Relaxed structures: AuAlS2

Films of AuAlS2 with (101) faces were cut to different thicknesses. Each has the bulk's composition, and bare surfaces. Indices refer to the conventional cell of the ordered crystal (P42/m). The in-plane lattice was held at the bulk's, and all atoms relaxed.

AuAlS2 (P42/m), relaxed in r2SCAN:
{"group": "P4_2/m", "cell": {"a": 5.982, "c": 6.031}, "sites": [["Al", "2e", 0, 0, 0.25], ["Au", "2c", 0, 0.5, 0], ["S", "4j", 0.1832, 0.7777, 0.5]]}

AuAlS2 (P42/m), relaxed in PBEsol:
{"group": "P4_2/m", "cell": {"a": 5.776, "c": 6.037}, "sites": [["Al", "2e", 0, 0, 0.25], ["Au", "2c", 0, 0.5, 0], ["S", "4j", 0.181, 0.7608, 0.5]]}

AuAlS2 (P42/m), relaxed in HSE06:
{"group": "P4_2/m", "cell": {"a": 6.308, "c": 6.01}, "sites": [["Al", "2e", 0, 0, 0.25], ["Au", "2c", 0, 0.5, 0], ["S", "4j", 0.19, 0.8046, 0.5]]}

The (101) surface of AuAlS2 (P42/m), 4.2 Å film, relaxed in r2SCAN:
8
Lattice="8.4915 0 0 0 5.9791 0 0 0 15.6621" pbc="T T F"
S 1.423 4.982 6.144
S 4.747 1.085 6.539
Al 3.068 5.678 7.268
Au 0.188 0 7.831
Au 4.434 2.99 7.831
Al 5.8 0.301 8.394
S 4.121 4.894 9.123
S 7.445 0.997 9.518

The (101) surface of AuAlS2 (P42/m), 4.2 Å film, relaxed in PBEsol:
8
Lattice="8.3549 0 0 0 5.7754 0 0 0 15.6621" pbc="T T F"
S 1.353 4.664 6.188
S 4.653 1.036 6.478
Al 2.995 5.433 7.293
Au 0.185 0 7.831
Au 4.363 2.888 7.831
Al 5.73 0.343 8.369
S 4.073 4.739 9.184
S 7.372 1.111 9.474

The (101) surface of AuAlS2 (P42/m), 8.3 Å film, relaxed in r2SCAN:
16
Lattice="8.4915 0 0 0 5.9791 0 0 0 19.8352" pbc="T T F"
S 1.474 0.671 5.973
S 5.193 1.079 6.982
Al 3.112 0.238 7.235
Au 0.153 5.685 7.572
Au 4.241 2.966 7.94
S 3.486 4.87 9.025
Al 5.522 5.966 8.978
S 7.315 4.584 9.128
S 5.987 1.395 10.707
S 1.324 1.109 10.81
Al 7.78 0.014 10.857
Au 0.569 3.013 11.895
Au 4.657 0.294 12.264
Al 1.699 5.741 12.6
S 8.109 4.9 12.854
S 3.337 5.308 13.863

The (101) surface of AuAlS2 (P42/m), 8.3 Å film, relaxed in PBEsol:
16
Lattice="8.3549 0 0 0 5.7754 0 0 0 19.8352" pbc="T T F"
S 1.303 0.888 6.097
S 5.093 1.002 6.95
Al 2.951 0.328 7.32
Au 0.063 5.581 7.667
Au 4.117 2.839 7.958
Al 5.408 5.749 8.991
S 3.338 4.694 9.079
S 7.18 4.332 9.166
S 5.909 1.443 10.669
Al 7.68 0.026 10.844
S 1.395 1.081 10.757
Au 0.616 2.936 11.877
Au 4.67 0.195 12.168
Al 1.782 5.448 12.515
S 7.995 4.773 12.885
S 3.43 4.887 13.738

The (101) surface of AuAlS2 (P42/m), 8.3 Å film, relaxed in HSE06:
16
Lattice="8.6983 0 0 0 6.3074 0 0 0 19.8352" pbc="T T F"
S 1.679 0.414 5.847
S 5.266 1.214 7.062
Al 3.285 0.138 7.181
Au 0.267 5.929 7.465
Au 4.424 3.176 7.962
Al 5.678 0.019 8.975
S 7.523 5.009 9.035
S 3.706 5.134 8.971
S 6.103 1.298 10.801
S 1.221 1.173 10.864
Al 7.949 6.289 10.861
Au 0.504 3.132 11.874
Au 4.661 0.379 12.37
Al 1.643 6.169 12.655
S 8.36 5.093 12.773
S 3.249 5.893 13.988

The (101) surface of AuAlS2 (P42/m), 12.5 Å film, relaxed in r2SCAN:
24
Lattice="8.4915 0 0 0 5.9791 0 0 0 24.0084" pbc="T T F"
S 1.525 0.775 5.996
S 5.31 1.065 6.898
Al 3.21 0.271 7.167
Au 0.242 5.743 7.601
Au 4.345 2.955 7.84
S 3.574 4.857 8.918
Al 5.62 5.941 8.896
S 7.424 4.594 9.14
S 5.965 1.344 10.678
Al 7.794 5.962 10.938
S 1.301 1.092 11.047
Au 4.622 0 12.004
Au 0.377 2.99 12.004
S 7.944 4.887 12.961
Al 1.45 0.017 13.07
S 3.28 4.635 13.33
S 1.821 1.385 14.868
Al 3.625 0.038 15.113
S 5.67 1.122 15.091
Au 4.9 3.024 16.168
Au 0.511 0.236 16.408
Al 6.035 5.708 16.841
S 3.935 4.914 17.11
S 7.72 5.204 18.013

The (101) surface of AuAlS2 (P42/m), 12.5 Å film, relaxed in PBEsol:
24
Lattice="8.3549 0 0 0 5.7754 0 0 0 24.0084" pbc="T T F"
S 1.291 0.91 6.12
S 5.124 1.006 6.908
Al 2.979 0.337 7.28
Au 0.078 5.592 7.705
Au 4.138 2.843 7.908
Al 5.433 5.73 8.94
S 3.351 4.696 9.028
S 7.204 4.331 9.201
S 5.832 1.385 10.683
S 1.311 1.042 10.996
Al 7.632 5.752 10.953
Au 4.548 0 12.004
Au 0.371 2.888 12.004
S 7.785 4.734 13.012
Al 1.464 0.024 13.056
S 3.264 4.39 13.325
S 1.892 1.445 14.808
S 5.745 1.08 14.981
Al 3.663 0.045 15.068
Au 4.958 2.933 16.1
Au 0.664 0.183 16.303
Al 6.117 5.439 16.728
S 3.972 4.77 17.1
S 7.805 4.865 17.889

The (101) surface of AuAlS2 (P42/m), 12.5 Å film, relaxed in HSE06:
24
Lattice="8.6983 0 0 0 6.3074 0 0 0 24.0084" pbc="T T F"
S 1.857 0.601 5.83
S 5.554 1.183 6.89
Al 3.536 0.181 7.03
Au 0.505 6.046 7.467
Au 4.699 3.154 7.756
S 3.952 5.101 8.76
Al 5.916 6.304 8.824
S 7.791 5.057 9.025
S 6.154 1.274 10.694
Al 8.044 0 10.915
S 1.275 1.195 11.148
Au 4.735 0 12.004
Au 0.386 3.154 12.004
S 8.195 5.112 12.86
Al 1.426 0 13.093
S 3.316 5.033 13.315
S 1.678 1.25 14.984
Al 3.554 0.003 15.184
S 5.518 1.206 15.249
Au 4.771 3.153 16.253
Au 0.267 0.261 16.541
Al 5.934 6.126 16.978
S 3.916 5.125 17.118
S 7.613 5.707 18.178

The (101) surface of AuAlS2 (P42/m), 16.7 Å film, relaxed in r2SCAN:
32
Lattice="8.4915 0 0 0 5.9791 0 0 0 28.1816" pbc="T T F"
S 1.615 0.723 5.932
S 5.378 1.047 6.879
Al 3.282 0.24 7.138
Au 0.319 5.703 7.533
Au 4.412 2.935 7.824
S 3.644 4.838 8.901
Al 5.689 5.918 8.871
S 7.493 4.564 9.072
S 6.069 1.31 10.656
Al 7.902 5.922 10.865
S 1.419 1.038 10.966
Au 0.501 2.944 11.912
Au 4.743 5.972 12.026
S 8.056 4.83 12.873
Al 1.554 5.952 12.993
S 3.396 4.644 13.36
S 1.792 1.335 14.822
Al 3.633 0.027 15.189
S 5.623 1.149 15.309
Au 0.444 0.007 16.155
Au 4.686 3.035 16.27
S 3.768 4.941 17.216
Al 5.777 0.057 17.317
S 7.609 4.67 17.525
S 6.185 1.415 19.11
Al 7.989 0.061 19.31
S 1.543 1.141 19.28
Au 0.775 3.044 20.357
Au 4.868 0.276 20.649
Al 1.906 5.739 21.043
S 8.301 4.932 21.302
S 3.572 5.256 22.249

The (101) surface of AuAlS2 (P42/m), 16.7 Å film, relaxed in PBEsol:
32
Lattice="8.3549 0 0 0 5.7754 0 0 0 28.1816" pbc="T T F"
S 1.294 0.885 6.121
S 5.116 0.978 6.924
Al 2.971 0.306 7.293
Au 0.073 5.565 7.699
Au 4.13 2.815 7.924
S 3.343 4.668 9.044
Al 5.423 5.702 8.954
S 7.196 4.301 9.189
S 5.841 1.354 10.696
Al 7.647 5.723 10.933
S 1.33 1.009 10.97
Au 0.39 2.857 11.976
Au 4.571 5.759 12.044
S 7.799 4.698 12.985
Al 1.479 5.76 13.025
S 3.286 4.384 13.371
S 1.818 1.391 14.81
Al 3.625 0.016 15.157
S 5.66 1.077 15.197
Au 0.533 0.016 16.137
Au 4.713 2.919 16.206
Al 5.812 0.053 17.249
S 3.774 4.766 17.212
S 7.618 4.421 17.486
S 6.262 1.475 18.992
S 1.761 1.108 19.138
Al 8.036 0.073 19.228
Au 0.974 2.96 20.257
Au 5.031 0.21 20.483
Al 2.132 5.469 20.888
S 8.343 4.797 21.258
S 3.81 4.89 22.061
